Relaxed structures: CrSi2

A uniaxial stress strained CrSi2 along [11-20]. Positive strain is tensile. The atoms and the rest of the lattice relaxed, so that the only stress is the imposed one.

CrSi2 (P6222), +1.5% uniaxial strain along [11-20], relaxed in HSE06 (our DFT code):
{"group": "C222", "cell": {"a": 4.415, "b": 7.525, "c": 6.259}, "sites": [["Cr", "2c", 0, 0.5, 0.5], ["Cr", "4k", 0.25, 0.25, 0.8335], ["Si", "4h", 0, 0.1669, 0.5], ["Si", "8l", 0.249, 0.0825, 0.1669]]}

CrSi2 (P6222), +1.5% uniaxial strain along [11-20], relaxed in PBEsol (our DFT code):
{"group": "C222", "cell": {"a": 4.432, "b": 7.552, "c": 6.293}, "sites": [["Cr", "2c", 0, 0.5, 0.5], ["Cr", "4k", 0.25, 0.25, 0.8334], ["Si", "4h", 0, 0.1672, 0.5], ["Si", "8l", 0.2496, 0.0827, 0.1669]]}

CrSi2 (P6222), +1.5% uniaxial strain along [11-20], relaxed in r2SCAN (our DFT code):
{"group": "C222", "cell": {"a": 4.431, "b": 7.55, "c": 6.293}, "sites": [["Cr", "2c", 0, 0.5, 0.5], ["Cr", "4k", 0.25, 0.25, 0.8334], ["Si", "4h", 0, 0.1669, 0.5], ["Si", "8l", 0.2491, 0.0826, 0.1669]]}

CrSi2 (P6222), +3% uniaxial strain along [11-20], relaxed in HSE06 (our DFT code):
{"group": "C222", "cell": {"a": 4.48, "b": 7.517, "c": 6.238}, "sites": [["Cr", "2c", 0, 0.5, 0.5], ["Cr", "4k", 0.25, 0.25, 0.8337], ["Si", "4h", 0, 0.1677, 0.5], ["Si", "8l", 0.2488, 0.0819, 0.1671]]}

CrSi2 (P6222), +3% uniaxial strain along [11-20], relaxed in PBEsol (our DFT code):
{"group": "C222", "cell": {"a": 4.498, "b": 7.543, "c": 6.272}, "sites": [["Cr", "2c", 0, 0.5, 0.5], ["Cr", "4k", 0.25, 0.25, 0.8335], ["Si", "4h", 0, 0.168, 0.5], ["Si", "8l", 0.2495, 0.0822, 0.1671]]}

CrSi2 (P6222), +3% uniaxial strain along [11-20], relaxed in r2SCAN (our DFT code):
{"group": "C222", "cell": {"a": 4.496, "b": 7.543, "c": 6.273}, "sites": [["Cr", "2c", 0, 0.5, 0.5], ["Cr", "4k", 0.25, 0.25, 0.8335], ["Si", "4h", 0, 0.1677, 0.5], ["Si", "8l", 0.249, 0.082, 0.1671]]}

CrSi2 (P6222), +4.5% uniaxial strain along [11-20], relaxed in HSE06 (our DFT code):
{"group": "C222", "cell": {"a": 4.546, "b": 7.511, "c": 6.218}, "sites": [["Cr", "2c", 0, 0.5, 0.5], ["Cr", "4k", 0.25, 0.25, 0.8339], ["Si", "4h", 0, 0.1686, 0.5], ["Si", "8l", 0.2486, 0.0813, 0.1674]]}

CrSi2 (P6222), +4.5% uniaxial strain along [11-20], relaxed in PBEsol (our DFT code):
{"group": "C222", "cell": {"a": 4.563, "b": 7.537, "c": 6.251}, "sites": [["Cr", "2c", 0, 0.5, 0.5], ["Cr", "4k", 0.25, 0.25, 0.8336], ["Si", "4h", 0, 0.1689, 0.5], ["Si", "8l", 0.2494, 0.0817, 0.1673]]}

CrSi2 (P6222), +4.5% uniaxial strain along [11-20], relaxed in r2SCAN (our DFT code):
{"group": "C222", "cell": {"a": 4.562, "b": 7.537, "c": 6.252}, "sites": [["Cr", "2c", 0, 0.5, 0.5], ["Cr", "4k", 0.25, 0.25, 0.8337], ["Si", "4h", 0, 0.1685, 0.5], ["Si", "8l", 0.2488, 0.0815, 0.1673]]}

CrSi2 (P6222), +4.5% uniaxial strain along [11-20], relaxed in LDA (VASP):
{"group": "C222", "cell": {"a": 4.546, "b": 7.506, "c": 6.225}, "sites": [["Cr", "2c", 0, 0.5, 0.5], ["Cr", "4k", 0.25, 0.25, 0.8335], ["Si", "4h", 0, 0.1691, 0.5], ["Si", "8l", 0.2497, 0.0817, 0.1673]]}

CrSi2 (P6222), +4.5% uniaxial strain along [11-20], other dimensions held, relaxed in HSE06 (our DFT code):
{"group": "C222", "cell": {"a": 4.546, "b": 7.534, "c": 6.282}, "sites": [["Cr", "2c", 0, 0.5, 0.5], ["Cr", "4k", 0.25, 0.25, 0.8339], ["Si", "4h", 0, 0.1684, 0.5], ["Si", "8l", 0.2485, 0.0814, 0.1673]]}

CrSi2 (P6222), +4.5% uniaxial strain along [11-20], other dimensions held, relaxed in PBEsol (our DFT code):
{"group": "C222", "cell": {"a": 4.563, "b": 7.563, "c": 6.315}, "sites": [["Cr", "2c", 0, 0.5, 0.5], ["Cr", "4k", 0.25, 0.25, 0.8336], ["Si", "4h", 0, 0.1686, 0.5], ["Si", "8l", 0.2493, 0.0817, 0.1672]]}

CrSi2 (P6222), +4.5% uniaxial strain along [11-20], other dimensions held, relaxed in r2SCAN (our DFT code):
{"group": "C222", "cell": {"a": 4.562, "b": 7.561, "c": 6.314}, "sites": [["Cr", "2c", 0, 0.5, 0.5], ["Cr", "4k", 0.25, 0.25, 0.8336], ["Si", "4h", 0, 0.1683, 0.5], ["Si", "8l", 0.2487, 0.0816, 0.1672]]}
